Relaxed structures: PuSe2

In PuSe2, every Pu atom was replaced by Zr, Th or Cm. Each began in the structure of PuSe2, and the atoms and the lattice relaxed within its symmetry.

ZrSe2 (P4/nmm), relaxed in PBEsol (our DFT code):
{"group": "P4/nmm", "origin": 2, "cell": {"a": 4.216, "c": 7.072}, "sites": [["Se", "2a", 0.25, 0.75, 0], ["Se", "2c", 0.25, 0.25, 0.3723], ["Zr", "2c", 0.25, 0.25, 0.7577]]}

ThSe2 (P4/nmm), relaxed in PBEsol (our DFT code):
{"group": "P4/nmm", "origin": 2, "cell": {"a": 4.457, "c": 7.606}, "sites": [["Se", "2a", 0.25, 0.75, 0], ["Se", "2c", 0.25, 0.25, 0.3663], ["Th", "2c", 0.25, 0.25, 0.754]]}

ThSe2 (P4/nmm), relaxed in r2SCAN (VASP):
{"group": "P4/nmm", "origin": 2, "cell": {"a": 4.553, "c": 7.635}, "sites": [["Se", "2a", 0.25, 0.75, 0], ["Se", "2c", 0.25, 0.25, 0.369], ["Th", "2c", 0.25, 0.25, 0.7565]]}

CmSe2 (P4/nmm), spin-polarized, relaxed in PBEsol (our DFT code):
{"group": "P4/nmm", "origin": 2, "cell": {"a": 4.05, "c": 8.303}, "sites": [["Cm", "2c", 0.25, 0.25, 0.7266], ["Se", "2a", 0.25, 0.75, 0], ["Se", "2c", 0.25, 0.25, 0.3677]]}

CmSe2 (P4/nmm), spin-polarized, relaxed in r2SCAN (VASP):
{"group": "P4/nmm", "origin": 2, "cell": {"a": 4.119, "c": 8.431}, "sites": [["Cm", "2c", 0.25, 0.25, 0.7265], ["Se", "2a", 0.25, 0.75, 0], ["Se", "2c", 0.25, 0.25, 0.3685]]}

ZrSe2 (P4/nmm), held on the lattice of PuSe2, relaxed in PBEsol (our DFT code):
{"group": "P4/nmm", "origin": 2, "cell": {"a": 4.04, "c": 8.065}, "sites": [["Se", "2a", 0.25, 0.75, 0], ["Se", "2c", 0.25, 0.25, 0.3699], ["Zr", "2c", 0.25, 0.25, 0.7572]]}

ZrSe2 (P4/nmm), held on the lattice of PuSe2, relaxed in r2SCAN (VASP):
{"group": "P4/nmm", "origin": 2, "cell": {"a": 4.137, "c": 8.336}, "sites": [["Se", "2a", 0.25, 0.75, 0], ["Se", "2c", 0.25, 0.25, 0.3519], ["Zr", "2c", 0.25, 0.25, 0.7784]]}
